Relaxed structures: ZrTiSi4

One point defect at a time was put into ZrTiSi4: Ti vacancy; Zr-on-Ti antisite; Ti-on-Zr antisite. The perfect cell has 30 atoms. Its lattice was held, and the atoms relaxed.

A neutral Ti vacancy in ZrTiSi4 (Amm2), 30-atom cell, relaxed in PBE (GPAW):
29
Lattice="-3.6301 7.25 0 -7.2602 -3.625 0 3.6301 1.8125 7.1143" pbc="T T T"
Si -3.63 1.812 0.877
Si -7.206 -1.917 0.981
Si -7.315 1.917 0.981
Si -7.33 5.314 0.979
Si -3.56 5.56 0.979
Ti -5.444 -0.007 1.438
Ti -1.829 -0.005 1.441
Ti -5.431 3.63 1.441
Ti -1.816 3.632 1.438
Si -5.446 -1.822 3.409
Si -7.291 3.621 3.364
Si -1.814 5.447 3.409
Si -3.599 7.254 3.364
Si -3.63 0.011 3.459
Si -5.442 1.815 3.46
Si -1.818 1.81 3.46
Si -3.63 3.614 3.459
Si 0 3.625 3.457
Si -5.445 5.437 3.472
Zr -3.651 -1.822 5.596
Zr -3.63 1.812 5.608
Zr 0.009 1.813 5.595
Zr -3.609 5.447 5.596
Zr -0.009 5.437 5.595
Si -1.819 -0.032 6.482
Si -1.839 3.618 6.456
Si 1.839 3.632 6.456
Si -5.441 3.657 6.482
Si -1.815 7.25 6.515

A neutral Zr-on-Ti antisite in ZrTiSi4 (Amm2), 30-atom cell, relaxed in PBE (GPAW):
30
Lattice="-3.6301 7.25 0 -7.2602 -3.625 0 3.6301 1.8125 7.1143" pbc="T T T"
Si -7.281 -1.761 0.884
Si -3.596 -1.768 0.876
Si -7.239 1.761 0.884
Si -3.63 1.812 0.919
Si -3.664 5.393 0.876
Ti -5.432 -0.007 1.473
Ti -1.796 0.011 1.47
Zr -9.075 3.625 1.455
Ti -5.464 3.614 1.47
Ti -1.828 3.632 1.473
Si -5.438 -1.782 3.505
Si -3.622 0.002 3.467
Si -0.026 0.001 3.508
Si -5.446 1.805 3.465
Si -1.814 1.82 3.465
Si -7.234 3.623 3.508
Si -3.639 3.623 3.467
Si 0 3.625 3.466
Si -5.445 5.437 3.466
Si -1.822 5.407 3.505
Zr -3.623 -1.805 5.614
Zr -3.63 1.812 5.592
Zr 0.004 1.826 5.611
Zr -3.637 5.43 5.614
Zr -0.004 5.424 5.611
Si -1.811 0.031 6.406
Si -5.449 3.594 6.406
Si -1.81 3.617 6.432
Si 1.81 3.633 6.432
Si -1.815 7.25 6.394

A neutral Ti-on-Zr antisite in ZrTiSi4 (Amm2), 30-atom cell, relaxed in PBE (GPAW):
30
Lattice="-3.6301 7.25 0 -7.2602 -3.625 0 3.6301 1.8125 7.1143" pbc="T T T"
Si -7.251 -1.819 0.902
Si -7.258 1.833 0.903
Si -3.639 1.819 0.902
Si -7.263 5.417 0.903
Si -3.63 5.437 0.864
Ti -5.445 0 1.459
Ti -1.816 -0.012 1.474
Ti -9.082 3.618 1.479
Ti -5.438 3.632 1.479
Ti -1.815 3.637 1.474
Si -5.454 -1.814 3.466
Si -3.63 -0.007 3.467
Si -5.437 1.814 3.466
Si -1.815 1.812 3.462
Si -7.26 3.625 3.47
Si -3.624 3.647 3.504
Si 0 3.632 3.467
Si -5.425 5.435 3.501
Si -1.835 5.44 3.501
Si -3.636 7.228 3.504
Zr -3.617 1.805 5.613
Zr -0.013 1.82 5.613
Zr -7.277 5.427 5.609
Ti -3.63 5.437 5.575
Zr 0.017 5.448 5.609
Si -1.788 -0.05 6.405
Si 1.815 3.625 6.445
Si -5.407 3.668 6.398
Si -1.842 3.675 6.405
Si -1.854 7.207 6.398
